Relaxed structures: CuRh2P2I2

In CuRh2P2I2, every Rh atom was replaced by Co, Ru or Ir. Each began in the structure of CuRh2P2I2, and the atoms and the lattice relaxed within its symmetry.

CuCo2P2I2 (F-43m), held on the lattice of CuRh2P2I2, spin-polarized, relaxed in PBE (VASP):
{"group": "F-43m", "cell": {"a": 10.814}, "sites": [["Co", "16e", 0.1128, 0.1128, 0.6128], ["Cu", "4a", 0, 0, 0], ["Cu", "4c", 0.25, 0.25, 0.25], ["I", "16e", 0.1336, 0.1336, 0.8664], ["P", "16e", 0.0891, 0.0891, 0.4109]]}
